MgPbS2 (C2/m)

The starting structure is that of PbS (Fm-3m), with 1/2 of the Pb replaced by Mg in one ordered arrangement.

We optimised the atoms and lattice with plane-wave PBEsol in our DFT code, keeping the symmetry. We then ran G0W0@r2SCAN (VASP) on the result. For comparison we relaxed it with the machine-learned potential PET-OMAD-S.

Computing times, on virtual CPUs of a shared AMD EPYC server
Method | k-points | One run
PBEsol (our DFT code) | 7×3×7 | 50 s on 1 CPU
r2SCAN (VASP) | 7×3×7 | not given
MS1 (VASP) | 7×3×7 | not given
HSE06 (our DFT code) | 4×2×4 | 68 s on 2 CPUs
r2SCANh (our DFT code) | 4×2×4 | 1.7 min on 2 CPUs
G0W0@r2SCAN (VASP) | 4×2×4 | not given
PET-OMAD-S | n/a | under 1 s on 1 CPU
One run is the wall time to compute the 12-atom cell from scratch, at fixed geometry with those k-points, plus any analysis of its bands, orbitals and charges, which differs between methods.

The G0W0@r2SCAN gap is rough, as its basis and k-mesh aren't fully converged. Spin-orbit coupling is left out of the properties listed below, though the crystal holds Pb. The formation energy's elemental references include the S8 molecule.

Property | Method and value
Band gap (eV) | PBEsol gives 1.08, G0W0@r2SCAN gives 1.76
Formation energy (eV/atom) | PBEsol gives −0.970, PET-OMAD-S gives −0.971
Volume per atom (Å³) | PBEsol gives 21.62, PET-OMAD-S gives 21.55
Mean static permittivity | PBEsol gives 51.9
Bulk modulus (GPa) | PBEsol gives 65, PET-OMAD-S gives 61
Harmonic-mean electron mass (m_e) | PBEsol gives 0.286

In PBEsol the gap is indirect; the valence edge is mainly S p; the conduction edge is mainly Pb p and S p.

At 0 K, PBEsol finds no imaginary vibration at the zone centre.

The crystal is monoclinic (C2/m). Its primitive cell in extended XYZ format, in Å:
12
Lattice="0 3.8699 0 -1.7525 0 7.7553 8.6266 -1.9349 0.0714" pbc="T T T"
Mg 4.563 0 5.137
Mg -0.876 0 3.878
Mg 2.311 1.935 2.689
S 2.705 0 0.967
S 4.169 1.935 6.86
S 7.172 0 5.608
S 1.916 0 4.415
S 4.959 1.935 3.412
S -0.298 1.935 2.219
Pb 0 0 0
Pb 1.399 1.935 6.445
Pb 5.475 0 1.381

Mg has 6 S at 2.61 to 2.84 Å; Pb has 6 S at 2.80 to 3.02 Å.